Relaxed structures: La2In3Al

In La2In3Al, one La atom in 12 (14-fold site) was replaced by Zr or Nd. All runs used one cell of 36 atoms, in which the atoms and the lattice relaxed.

La2In3Al (Fmmm), relaxed in r2SCAN:
{"group": "Fmmm", "cell": {"a": 7.947, "b": 9.759, "c": 16.907}, "sites": [["Al", "8i", 0, 0, 0.1664], ["In", "8i", 0, 0, 0.3297], ["In", "16m", 0, 0.244, 0.0851], ["La", "8f", 0.25, 0.25, 0.25], ["La", "8g", 0.2476, 0, 0.5]]}

La2In3Al (Fmmm), relaxed in PBEsol:
{"group": "Fmmm", "cell": {"a": 7.664, "b": 9.722, "c": 16.84}, "sites": [["Al", "8i", 0, 0, 0.3335], ["In", "8i", 0, 0, 0.17], ["In", "16m", 0, 0.2445, 0.4151], ["La", "8f", 0.25, 0.25, 0.25], ["La", "8g", 0.2476, 0, 0]]}

La2In3Al (Fmmm), relaxed in HSE06:
{"group": "Fmmm", "cell": {"a": 7.884, "b": 9.762, "c": 16.912}, "sites": [["Al", "8i", 0, 0, 0.1665], ["In", "8i", 0, 0, 0.3299], ["In", "16m", 0, 0.2444, 0.085], ["La", "8f", 0.25, 0.25, 0.25], ["La", "8g", 0.2481, 0, 0.5]]}

Zr substituting for La (14-fold site) in La2In3Al (Fmmm), 1 in 12, relaxed in r2SCAN:
{"group": "Fmm2", "cell": {"a": 9.76, "b": 16.846, "c": 23.437}, "sites": [["Al", "8c", 0, 0.1623, 0.8438], ["Al", "8c", 0, 0.167, 0.1709], ["Al", "8c", 0, 0.167, 0.496], ["In", "8c", 0, 0.1664, 0.9908], ["In", "8c", 0, 0.1707, 0.3364], ["In", "8c", 0, 0.1707, 0.6635], ["In", "16e", 0.2415, 0.0838, 0.8364], ["In", "16e", 0.2439, 0.0855, 0.1661], ["In", "16e", 0.2464, 0.084, 0.4978], ["La", "4a", 0, 0, 0.0788], ["La", "4a", 0, 0, 0.252], ["La", "4a", 0, 0, 0.4158], ["La", "4a", 0, 0, 0.5824], ["La", "4a", 0, 0, 0.7525], ["La", "8b", 0.25, 0.25, 0.0803], ["La", "8b", 0.25, 0.25, 0.2526], ["La", "8b", 0.25, 0.25, 0.4166], ["Zr", "4a", 0, 0, 0.9157]]}

Zr substituting for La (14-fold site) in La2In3Al (Fmmm), 1 in 12, relaxed in PBEsol:
{"group": "Fmm2", "cell": {"a": 9.715, "b": 16.778, "c": 22.667}, "sites": [["Al", "8c", 0, 0.163, 0.8424], ["Al", "8c", 0, 0.1669, 0.1716], ["Al", "8c", 0, 0.1671, 0.4972], ["In", "8c", 0, 0.1664, 0.9913], ["In", "8c", 0, 0.1701, 0.3355], ["In", "8c", 0, 0.1704, 0.663], ["In", "16e", 0.2417, 0.0837, 0.8362], ["In", "16e", 0.2444, 0.0853, 0.1661], ["In", "16e", 0.2471, 0.0839, 0.498], ["La", "4a", 0, 0, 0.0794], ["La", "4a", 0, 0, 0.2519], ["La", "4a", 0, 0, 0.4158], ["La", "4a", 0, 0, 0.5826], ["La", "4a", 0, 0, 0.7519], ["La", "8b", 0.25, 0.25, 0.0806], ["La", "8b", 0.25, 0.25, 0.2523], ["La", "8b", 0.25, 0.25, 0.4165], ["Zr", "4a", 0, 0, 0.9161]]}

Zr substituting for La (14-fold site) in La2In3Al (Fmmm), 1 in 12, relaxed in HSE06:
{"group": "Fmm2", "cell": {"a": 9.754, "b": 16.843, "c": 23.298}, "sites": [["Al", "8c", 0, 0.1627, 0.8434], ["Al", "8c", 0, 0.167, 0.1713], ["Al", "8c", 0, 0.1671, 0.4963], ["In", "8c", 0, 0.1664, 0.991], ["In", "8c", 0, 0.1703, 0.3361], ["In", "8c", 0, 0.1705, 0.6635], ["In", "16e", 0.2418, 0.0838, 0.8365], ["In", "16e", 0.2442, 0.0854, 0.166], ["In", "16e", 0.2468, 0.084, 0.4977], ["La", "4a", 0, 0, 0.0789], ["La", "4a", 0, 0, 0.2518], ["La", "4a", 0, 0, 0.416], ["La", "4a", 0, 0, 0.5822], ["La", "4a", 0, 0, 0.7527], ["La", "8b", 0.25, 0.25, 0.0803], ["La", "8b", 0.25, 0.25, 0.2525], ["La", "8b", 0.25, 0.25, 0.4165], ["Zr", "4a", 0, 0, 0.9158]]}
